Relaxed structures: TaSiC2

Superlattices of TaSiC2 and NbSiC2 were built with (0001) interfaces. Each has n planes of Ta and then n of Nb, and n was varied. Indices refer to the conventional cell of the ordered crystal (P63mc). Each stands free: its atoms and lattice relaxed, so the two kinds of layer share one in-plane lattice. The two pure crystals are given unstrained, in the same structure.

TaNbSi2C4 (P3m1), 2 + 2 superlattice, relaxed in PBEsol (GPAW):
{"group": "P3m1", "cell": {"a": 3.204, "c": 21.931}, "sites": [["C", "1a", 0, 0, 0.2435], ["C", "1a", 0, 0, 0.4933], ["C", "1a", 0, 0, 0.7433], ["C", "1a", 0, 0, 0.9936], ["C", "1b", "1/3", "2/3", 0.3816], ["C", "1b", "1/3", "2/3", 0.8814], ["C", "1c", "2/3", "1/3", 0.1317], ["C", "1c", "2/3", "1/3", 0.6313], ["Nb", "1a", 0, 0, 0.343], ["Nb", "1a", 0, 0, 0.5925], ["Si", "1b", "1/3", "2/3", 0.4705], ["Si", "1b", "1/3", "2/3", 0.9706], ["Si", "1c", "2/3", "1/3", 0.2209], ["Si", "1c", "2/3", "1/3", 0.7202], ["Ta", "1a", 0, 0, 0.0926], ["Ta", "1a", 0, 0, 0.8421]]}
